Relaxed structures: Ru2Al3

In Ru2Al3, one Ru atom in 10 was replaced by Si, Cr or As. All runs used one cell of 25 atoms, in which the atoms and the lattice relaxed.

Si substituting for Ru in Ru2Al3 (I4/mmm), 1 in 10, relaxed in r2SCAN:
{"group": "I4", "cell": {"a": 6.91, "c": 14.256}, "sites": [["Al", "2a", 0, 0, 0.6082], ["Al", "2a", 0, 0, 0.8006], ["Al", "2a", 0, 0, 0.99], ["Al", "8c", 0.1007, 0.2958, 0.4939], ["Al", "8c", 0.1014, 0.3067, 0.1035], ["Al", "8c", 0.1053, 0.3153, 0.3026], ["Ru", "2a", 0, 0, 0.3933], ["Ru", "8c", 0.1022, 0.3002, 0.9071], ["Ru", "8c", 0.104, 0.3015, 0.6943], ["Si", "2a", 0, 0, 0.2019]]}

Si substituting for Ru in Ru2Al3 (I4/mmm), 1 in 10, relaxed in PBEsol:
{"group": "I4", "cell": {"a": 6.911, "c": 14.213}, "sites": [["Al", "2a", 0, 0, 0.6085], ["Al", "2a", 0, 0, 0.8005], ["Al", "2a", 0, 0, 0.99], ["Al", "8c", 0.1007, 0.2957, 0.4939], ["Al", "8c", 0.1015, 0.3068, 0.1037], ["Al", "8c", 0.1055, 0.3155, 0.3024], ["Ru", "2a", 0, 0, 0.3924], ["Ru", "8c", 0.1024, 0.3003, 0.9069], ["Ru", "8c", 0.1038, 0.3013, 0.6946], ["Si", "2a", 0, 0, 0.2027]]}

Si substituting for Ru in Ru2Al3 (I4/mmm), 1 in 10, relaxed in HSE06:
{"group": "I4", "cell": {"a": 6.884, "c": 14.268}, "sites": [["Al", "2a", 0, 0, 0.6092], ["Al", "2a", 0, 0, 0.8009], ["Al", "2a", 0, 0, 0.9889], ["Al", "8c", 0.1012, 0.2956, 0.4931], ["Al", "8c", 0.1026, 0.3091, 0.1035], ["Al", "8c", 0.1065, 0.3171, 0.3033], ["Ru", "2a", 0, 0, 0.3936], ["Ru", "8c", 0.1023, 0.3004, 0.9075], ["Ru", "8c", 0.1042, 0.3018, 0.6944], ["Si", "2a", 0, 0, 0.2001]]}

Cr substituting for Ru in Ru2Al3 (I4/mmm), 1 in 10, spin-polarized, relaxed in r2SCAN:
{"group": "I4", "cell": {"a": 6.872, "c": 14.409}, "sites": [["Al", "2a", 0, 0, 0.6085], ["Al", "2a", 0, 0, 0.8003], ["Al", "2a", 0, 0, 0.9924], ["Al", "8c", 0.1006, 0.3049, 0.104], ["Al", "8c", 0.101, 0.298, 0.493], ["Al", "8c", 0.1035, 0.3102, 0.302], ["Cr", "2a", 0, 0, 0.2013], ["Ru", "2a", 0, 0, 0.4009], ["Ru", "8c", 0.1009, 0.3003, 0.9057], ["Ru", "8c", 0.1071, 0.3023, 0.6944]]}

Cr substituting for Ru in Ru2Al3 (I4/mmm), 1 in 10, spin-polarized, relaxed in PBEsol:
{"group": "I4", "cell": {"a": 6.86, "c": 14.368}, "sites": [["Al", "2a", 0, 0, 0.6088], ["Al", "2a", 0, 0, 0.8004], ["Al", "2a", 0, 0, 0.9925], ["Al", "8c", 0.1002, 0.3032, 0.1044], ["Al", "8c", 0.1003, 0.2977, 0.4929], ["Al", "8c", 0.1032, 0.3093, 0.3017], ["Cr", "2a", 0, 0, 0.2018], ["Ru", "2a", 0, 0, 0.3997], ["Ru", "8c", 0.1008, 0.3002, 0.9056], ["Ru", "8c", 0.1068, 0.3023, 0.6946]]}

Cr substituting for Ru in Ru2Al3 (I4/mmm), 1 in 10, spin-polarized, relaxed in HSE06:
{"group": "I4", "cell": {"a": 6.853, "c": 14.417}, "sites": [["Al", "2a", 0, 0, 0.0096], ["Al", "2a", 0, 0, 0.2003], ["Al", "2a", 0, 0, 0.391], ["Al", "8c", 0.1013, 0.2984, 0.8921], ["Al", "8c", 0.1014, 0.3063, 0.5044], ["Al", "8c", 0.1045, 0.3121, 0.7024], ["Cr", "2a", 0, 0, 0.6011], ["Ru", "2a", 0, 0, 0.8021], ["Ru", "8c", 0.1014, 0.3005, 0.3058], ["Ru", "8c", 0.107, 0.3024, 0.0942]]}

As substituting for Ru in Ru2Al3 (I4/mmm), 1 in 10, relaxed in r2SCAN:
{"group": "I4", "cell": {"a": 6.971, "c": 14.207}, "sites": [["Al", "2a", 0, 0, 0.0059], ["Al", "2a", 0, 0, 0.1994], ["Al", "2a", 0, 0, 0.388], ["Al", "8c", 0.1035, 0.2971, 0.8945], ["Al", "8c", 0.1037, 0.315, 0.5032], ["Al", "8c", 0.106, 0.3186, 0.7032], ["As", "2a", 0, 0, 0.5952], ["Ru", "2a", 0, 0, 0.8001], ["Ru", "8c", 0.1028, 0.299, 0.094], ["Ru", "8c", 0.1032, 0.3006, 0.3079]]}

As substituting for Ru in Ru2Al3 (I4/mmm), 1 in 10, relaxed in PBEsol:
{"group": "I4", "cell": {"a": 6.965, "c": 14.175}, "sites": [["Al", "2a", 0, 0, 0.6064], ["Al", "2a", 0, 0, 0.7995], ["Al", "2a", 0, 0, 0.988], ["Al", "8c", 0.1034, 0.2972, 0.4944], ["Al", "8c", 0.1036, 0.3147, 0.1033], ["Al", "8c", 0.1059, 0.3182, 0.3031], ["As", "2a", 0, 0, 0.1965], ["Ru", "2a", 0, 0, 0.3994], ["Ru", "8c", 0.1033, 0.3007, 0.9076], ["Ru", "8c", 0.1033, 0.299, 0.6942]]}

As substituting for Ru in Ru2Al3 (I4/mmm), 1 in 10, relaxed in HSE06:
{"group": "I4", "cell": {"a": 6.948, "c": 14.193}, "sites": [["Al", "2a", 0, 0, 0.0072], ["Al", "2a", 0, 0, 0.1993], ["Al", "2a", 0, 0, 0.387], ["Al", "8c", 0.1033, 0.2963, 0.8939], ["Al", "8c", 0.1042, 0.316, 0.5036], ["Al", "8c", 0.1072, 0.3204, 0.7035], ["As", "2a", 0, 0, 0.5957], ["Ru", "2a", 0, 0, 0.7984], ["Ru", "8c", 0.1028, 0.2993, 0.0939], ["Ru", "8c", 0.1031, 0.3006, 0.3083]]}
